Relaxed structures: InGa7Se8

In InGa7Se8, every Se atom was replaced by S or Te. Each began in the structure of InGa7Se8, and the atoms and the lattice relaxed within its symmetry.

InGa7Te8 (P3m1), held on the lattice of InGa7Se8, relaxed in PBE+D3(BJ) (GPAW):
{"group": "P3m1", "cell": {"a": 3.808, "c": 31.998}, "sites": [["Ga", "1a", 0, 0, 0.4634], ["Ga", "1a", 0, 0, 0.5374], ["Ga", "1a", 0, 0, 0.9573], ["Ga", "1b", "1/3", "2/3", 0.2165], ["Ga", "1b", "1/3", "2/3", 0.2906], ["Ga", "1b", "1/3", "2/3", 0.7103], ["Ga", "1b", "1/3", "2/3", 0.7844], ["In", "1a", 0, 0, 0.036], ["Te", "1b", "1/3", "2/3", 0.0867], ["Te", "1b", "1/3", "2/3", 0.421], ["Te", "1b", "1/3", "2/3", 0.5798], ["Te", "1b", "1/3", "2/3", 0.9148], ["Te", "1c", "2/3", "1/3", 0.1737], ["Te", "1c", "2/3", "1/3", 0.3334], ["Te", "1c", "2/3", "1/3", 0.6675], ["Te", "1c", "2/3", "1/3", 0.8272]]}
